Relaxed structures: WMoSe4

In a sheet of WMoSe4, every Mo atom was replaced by Ti, V, Zr or Hf. Each began in the structure of WMoSe4, and the atoms and the in-plane lattice relaxed within its symmetry.

A sheet of WTiSe4, relaxed in PBE (GPAW):
6
Lattice="5.9396 0 0 0 3.3736 0 0 0 16.3338" pbc="T T F"
Se 3.957 0 6.487
Se 1.006 1.687 6.543
W 2.03 0 8.167
Ti 4.866 1.687 8.167
Se 3.957 0 9.847
Se 1.006 1.687 9.791

A sheet of WVSe4, spin-polarized, relaxed in PBE (GPAW):
6
Lattice="5.792 0 0 0 3.3152 0 0 0 16.3173" pbc="T T F"
Se 3.891 0 6.517
Se 0.939 1.658 6.523
W 1.959 0 8.159
V 4.785 1.658 8.159
Se 3.891 0 9.801
Se 0.939 1.658 9.794

A sheet of WZrSe4, relaxed in PBE (GPAW):
6
Lattice="6.1147 0 0 0 3.471 0 0 0 16.4101" pbc="T T F"
Se 4.003 0 6.456
Se 1.108 1.736 6.58
W 2.102 0 8.205
Zr 4.995 1.736 8.205
Se 1.108 1.736 9.83
Se 4.003 0 9.954

A sheet of WHfSe4, relaxed in PBE (GPAW):
6
Lattice="6.1002 0 0 0 3.4618 0 0 0 16.4035" pbc="T T F"
Se 4.004 0 6.467
Se 1.095 1.731 6.57
W 2.076 0 8.202
Hf 5.002 1.731 8.202
Se 1.095 1.731 9.834
Se 4.004 0 9.936

A sheet of WVSe4, held on the lattice of WMoSe4, spin-polarized, relaxed in PBE (GPAW):
6
Lattice="5.7513 0 0 0 3.3197 0 0 0 16.3595" pbc="T T F"
Se 3.865 0 6.534
Se 0.933 1.66 6.542
W 1.944 0 8.18
V 4.748 1.66 8.18
Se 3.865 0 9.826
Se 0.933 1.66 9.818
